Crystal record: Sr3HfTi2Pt6 (Cmmm)

This crystal was modelled from SrHfPd2 (P4/mmm) by replacing Pd by Pt, then replacing 66.7% of the Hf by Ti in an ordered pattern.

How was it computed?
Our DFT code relaxed the cell in r2SCAN, with our DFT code's soft PAW datasets, plane waves to 500 eV, Gaussian smearing of 0.1 eV. A copy was also relaxed with PBEsol (our DFT code) and the machine-learned potential PET-OMat-S.

Computing times, on virtual CPUs of a shared AMD EPYC server
Method | k-points | One run
r2SCAN (our DFT code) | 7×5×7 | 2.3 min on 1 CPU
PBEsol (our DFT code) | 7×5×7 | 80 s on 1 CPU
OFR2 (VASP) | 7×5×7 | not given
PET-OMat-S | n/a | under 1 s on 1 CPU
PBEsol+DMFT (w2dynamics) | 8×8×4 | not given
One run is the wall time to compute the 12-atom cell from scratch, at fixed geometry with those k-points, plus any analysis of its bands, orbitals and charges, which differs between methods. DMFT's k-points and times are for primitive cells, which can have fewer atoms, and one run covers its bands and all the iterations of its loop.

The density of states is a broadened average over interpolated bands, and can be 20% or more from the value at the Fermi level itself.

Where are the atoms?
The crystal is orthorhombic (Cmmm). Its primitive cell in POSCAR format:
Sr3HfTi2Pt6
1.0
-3.3042 -3.3042 0
0 0 -7.4471
6.6072 -3.303 0
Sr Pt Ti Hf
3 6 2 1
Direct
0.9998 0 0.9997
0.3333 0 0.6667
0.6668 0 0.3337
0.5053 0.6889 0.0106
0.8333 0.692 0.6667
0.1614 0.6889 0.3228
0.5053 0.3111 0.0106
0.8333 0.308 0.6667
0.1614 0.3111 0.3228
0.9997 0.5 0.9995
0.6669 0.5 0.3338
0.3333 0.5 0.6667

What is known of its stability?
At 0 K, r2SCAN finds no imaginary vibration at the zone centre. Its r2SCAN energy of mixing from SrHfPt2 and SrTiPt2 in the P4/mmm structure is +5 meV/atom.

What does the calculation predict?
Formation energy (eV/atom): r2SCAN gives −0.898, PBEsol gives −0.796, PET-OMat-S gives −0.822
Volume per atom (Å³): r2SCAN gives 20.32, PBEsol gives 19.82, PET-OMat-S gives 20.76
Bulk modulus (GPa): PBEsol gives 106, PET-OMat-S gives 90
Density of states within 0.4 eV of E_F (states/eV per atom): r2SCAN gives 0.59, PBEsol gives 0.63

It has no band gap in r2SCAN. Dynamical mean-field theory (PBEsol+DMFT in w2dynamics; U = 3.7 eV and J = 0.57 eV on Ti d) describes the paramagnet at 600 K. Such results depend on U and J. The paramagnet is a Fermi liquid. It has a mass enhancement of 1.1 and no large unscreened d moment.